Cd2ZnHgSe4 (Pc)

This crystal was modelled from CdHgTe2 (Pmn21; itself made from CdTe by substitution) by replacing Te by Se, then replacing 50% of the Hg by Zn in an ordered pattern.

The DFT code relaxed the cell in PBE, with the DFT code's soft PAW datasets, plane waves to 420 eV, Gaussian smearing of 0.02 eV. That geometry also served for the hybrid HSE06 and r2SCAN. A copy was also relaxed with the machine-learned potential PET-MAD-S 1.6.

Computing times, on virtual CPUs of a shared Intel Xeon (Granite Rapids) server
Method | k-points | One run
PBE | 3×3×3 | 4.6 min on 1 CPU
r2SCAN | 3×3×3 | 2.3 min on 4 CPUs
HSE06 | 2×2×2 | 4.8 min on 4 CPUs
PET-MAD-S 1.6 | n/a | under 1 s on 1 CPU
One run is the wall time to compute the 16-atom cell from scratch, at fixed geometry with those k-points, plus any analysis of its bands, orbitals and charges, which differs between methods.

Spin-orbit coupling is left out of the properties listed below, though the crystal holds Hg.

The crystal is monoclinic, Pc (No. 7), with a = 7.458 Å, b = 8.630 Å, c = 7.444 Å, β = 109.3°. Its sites are Cd 2a (0.002, 0.629, 0.001), 2a (0.498, 0.631, 0.500); Se 2a (0.119, 0.638, 0.384), 2a (0.624, 0.377, 0.377), 2a (0.648, 0.126, 0.882), 2a (0.112, 0.112, 0.359); Zn 2a (0.002, 0.121, 0.998); Hg 2a (0.495, 0.121, 0.499). Zn has 4 Se at 2.49 to 2.54 Å; Cd has 4 Se at 2.65 to 2.71 Å; Hg has 4 Se at 2.69 to 2.70 Å.

Property | Method and value
Band gap (eV) | PBE gives 0.14, HSE06 gives 1.05, r2SCAN gives 0.57
Formation energy (eV/atom) | PBE gives −0.531, PET-MAD-S 1.6 gives −0.654
Volume per atom (Å³) | PBE gives 28.27, PET-MAD-S 1.6 gives 27.39
Bulk modulus (GPa) | PET-MAD-S 1.6 gives 50

The PBE gap is so narrow that the bands may be crossed or inverted.

At 0 K, PET-MAD-S 1.6 finds no imaginary vibration at the zone centre. Its PBE energy of mixing from CdHgSe2 and CdZnSe2 in the Pmn21 structure is +6 meV/atom.